Computed properties of CaRhAl (P-62m)

This crystal was modelled from CaCuAl (P-62m) by replacing Cu by Rh.

Structure relaxed by r2SCAN in a DFT program. Relaxed separately: PBEsol and the machine-learned potential PET-MAD-S 1.6.

Computing times, on virtual CPUs of a shared AMD EPYC server
Method | k-points | One run
r2SCAN | 6×6×8 | 64 s on 1 CPU
PBEsol | 6×6×8 | 41 s on 1 CPU
r2SCAN+SOC | 6×6×8 | 2.1 min on 1 CPU
HISS | 6×6×8 | 64 s on 6 CPUs
HSE06 | 6×6×8 | 73 s on 6 CPUs
PET-MAD-S 1.6 | n/a | under 1 s on 1 CPU
One run is the wall time to compute the 9-atom cell from scratch, at fixed geometry with those k-points, plus any analysis of its bands, orbitals and charges, which differs between methods.

The resistivity is only the part that phonons cause in a perfect, ordered crystal, by the Boltzmann equation with harmonic phonons and no thermal expansion. In tests, half of 74 compounds measured 1.1 to 2 times r2SCAN's value, or 1.2 to 2.1 times PBEsol's, in part from their defects. A quarter measured more, carbides often several times as much, and a few about a third less than was computed. The mean over directions is the inverse of the mean conductivity, and is near a polycrystal's value.

data_CaRhAl
_symmetry_space_group_name_H-M 'P-62m'
_symmetry_Int_Tables_number 189
_cell_length_a 6.719
_cell_length_b 6.719
_cell_length_c 4.363
_cell_angle_alpha 90
_cell_angle_beta 90
_cell_angle_gamma 120
loop_
_atom_site_label
_atom_site_fract_x
_atom_site_fract_y
_atom_site_fract_z
Al1 0 0.7622 0.5
Ca1 0 0.4214 0
Rh1 0 0 0
Rh2 0.3333 0.6667 0.5

At 0 K, r2SCAN finds no imaginary vibration in a supercell of 108 atoms.

Property | r2SCAN | PBEsol | PET-MAD-S 1.6
Formation energy (eV/atom) | −0.654 | −0.592 | −0.667
Volume per atom (Å³) | 18.95 | 18.59 | 18.91
Resistivity from phonons at 300 K (mean over directions), in μΩ cm | 27.9 | 25.3 | n/a
Bulk modulus (GPa) | n/a | 91 | 86

It has no band gap in r2SCAN. It has none in HISS or HSE06 either.